Relaxed structures: Ta2PdSe6

One point defect at a time was put into Ta2PdSe6: Pd vacancy; Ta-on-Pd antisite. The perfect cell has 45 atoms. Its lattice was held, and the atoms relaxed.

A neutral Pd vacancy in Ta2PdSe6 (C2/m), 45-atom cell, relaxed in r2SCAN+rVV10:
{"group": "C2/m", "cell": {"a": 12.63, "b": 16.897, "c": 10.504, "beta": 116.46}, "sites": [["Pd", "4g", 0, 0.204, 0], ["Pd", "4g", 0, 0.4007, 0], ["Se", "4i", 0.0113, 0, 0.2528], ["Se", "4i", 0.1593, 0.5, 0.5374], ["Se", "4i", 0.2059, 0, 0.1228], ["Se", "8j", 0.0079, 0.201, 0.238], ["Se", "8j", 0.0097, 0.4007, 0.2392], ["Se", "8j", 0.1592, 0.1, 0.5396], ["Se", "8j", 0.1601, 0.3006, 0.5392], ["Se", "8j", 0.216, 0.1988, 0.1254], ["Se", "8j", 0.2168, 0.3996, 0.1248], ["Ta", "4i", 0.1835, 0.5, 0.2916], ["Ta", "8j", 0.1787, 0.0976, 0.2895], ["Ta", "8j", 0.1816, 0.299, 0.2908]]}

A neutral Pd vacancy in Ta2PdSe6 (C2/m), 45-atom cell, relaxed in rVV10:
{"group": "C2/m", "cell": {"a": 12.693, "b": 17.123, "c": 10.665, "beta": 116.33}, "sites": [["Pd", "4g", 0, 0.2046, 0], ["Pd", "4g", 0, 0.4007, 0], ["Se", "4i", 0.0091, 0, 0.2495], ["Se", "4i", 0.1578, 0.5, 0.5382], ["Se", "4i", 0.2061, 0, 0.1208], ["Se", "8j", 0.0068, 0.2009, 0.2384], ["Se", "8j", 0.0086, 0.4007, 0.2397], ["Se", "8j", 0.157, 0.1, 0.539], ["Se", "8j", 0.1583, 0.3006, 0.539], ["Se", "8j", 0.2191, 0.1988, 0.1261], ["Se", "8j", 0.2199, 0.3996, 0.1259], ["Ta", "4i", 0.1839, 0.5, 0.2915], ["Ta", "8j", 0.1788, 0.0977, 0.2883], ["Ta", "8j", 0.1819, 0.2989, 0.2904]]}

A neutral Ta-on-Pd antisite in Ta2PdSe6 (C2/m), 45-atom cell, relaxed in r2SCAN+rVV10:
{"group": "C2/m", "cell": {"a": 12.63, "b": 16.897, "c": 10.504, "beta": 116.46}, "sites": [["Pd", "4g", 0, 0.1803, 0], ["Pd", "4g", 0, 0.4003, 0], ["Se", "4i", 0.0005, 0, 0.2419], ["Se", "4i", 0.1646, 0.5, 0.544], ["Se", "4i", 0.2227, 0, 0.1258], ["Se", "8j", 0.0046, 0.1998, 0.2373], ["Se", "8j", 0.0075, 0.4003, 0.2388], ["Se", "8j", 0.1611, 0.1008, 0.5412], ["Se", "8j", 0.1619, 0.3001, 0.5426], ["Se", "8j", 0.2161, 0.3994, 0.1265], ["Se", "8j", 0.2163, 0.1988, 0.1268], ["Ta", "2a", 0, 0, 0], ["Ta", "4i", 0.1801, 0.5, 0.2915], ["Ta", "8j", 0.175, 0.101, 0.2887], ["Ta", "8j", 0.1777, 0.3003, 0.2894]]}

A neutral Ta-on-Pd antisite in Ta2PdSe6 (C2/m), 45-atom cell, relaxed in rVV10:
{"group": "C2/m", "cell": {"a": 12.693, "b": 17.123, "c": 10.665, "beta": 116.33}, "sites": [["Pd", "4g", 0, 0.179, 0], ["Pd", "4g", 0, 0.4006, 0], ["Se", "4i", 0.001, 0, 0.7587], ["Se", "4i", 0.1619, 0.5, 0.5443], ["Se", "4i", 0.2246, 0, 0.1251], ["Se", "8j", 0.0033, 0.1998, 0.2377], ["Se", "8j", 0.006, 0.4002, 0.239], ["Se", "8j", 0.1592, 0.1007, 0.54], ["Se", "8j", 0.1593, 0.2999, 0.5419], ["Se", "8j", 0.219, 0.3994, 0.1279], ["Se", "8j", 0.2193, 0.1988, 0.1276], ["Ta", "2a", 0, 0, 0], ["Ta", "4i", 0.18, 0.5, 0.2914], ["Ta", "8j", 0.1752, 0.101, 0.2879], ["Ta", "8j", 0.1779, 0.3003, 0.2891]]}
